Relaxed structures: Si3C2Ge

In Si3C2Ge, one Si atom in 15 (next to 4 C) was replaced by Al, Ga or Bi. All runs used one cell of 30 atoms, in which the atoms and the lattice relaxed.

Al substituting for Si (next to 4 C) in Si3C2Ge (I-4m2), 1 in 15, relaxed in PBE (VASP):
{"group": "I-4", "cell": {"a": 7.339, "c": 15.009}, "sites": [["Al", "2d", 0, 0.5, 0.75], ["C", "4e", 0, 0, 0.3205], ["C", "8g", 0.1029, 0.3012, 0.1803], ["C", "8g", 0.1055, 0.2875, 0.8231], ["Ge", "2a", 0, 0, 0], ["Ge", "8g", 0.0964, 0.3012, 0.5016], ["Si", "4f", 0, 0.5, 0.1123], ["Si", "8g", 0.0976, 0.8004, 0.2493], ["Si", "8g", 0.099, 0.8011, 0.8882], ["Si", "8g", 0.1051, 0.8002, 0.6119]]}

Ga substituting for Si (next to 4 C) in Si3C2Ge (I-4m2), 1 in 15, relaxed in PBE (VASP):
{"group": "I-4", "cell": {"a": 7.349, "c": 15.028}, "sites": [["C", "4e", 0, 0, 0.3208], ["C", "8g", 0.1033, 0.3011, 0.1804], ["C", "8g", 0.1066, 0.2847, 0.8244], ["Ga", "2d", 0, 0.5, 0.75], ["Ge", "2a", 0, 0, 0], ["Ge", "8g", 0.0951, 0.3018, 0.5019], ["Si", "4f", 0, 0.5, 0.1124], ["Si", "8g", 0.0968, 0.8004, 0.2494], ["Si", "8g", 0.0993, 0.8018, 0.8889], ["Si", "8g", 0.1065, 0.8012, 0.6112]]}

Bi substituting for Si (next to 4 C) in Si3C2Ge (I-4m2), 1 in 15, relaxed in PBE (VASP):
{"group": "I-4", "cell": {"a": 7.474, "c": 15.123}, "sites": [["Bi", "2d", 0, 0.5, 0.75], ["C", "4e", 0, 0, 0.3213], ["C", "8g", 0.1107, 0.3049, 0.1817], ["C", "8g", 0.1214, 0.2486, 0.8361], ["Ge", "2a", 0, 0, 0], ["Ge", "8g", 0.0876, 0.3074, 0.5055], ["Si", "4f", 0, 0.5, 0.114], ["Si", "8g", 0.0862, 0.7994, 0.2488], ["Si", "8g", 0.1023, 0.8081, 0.8908], ["Si", "8g", 0.1176, 0.8061, 0.6084]]}
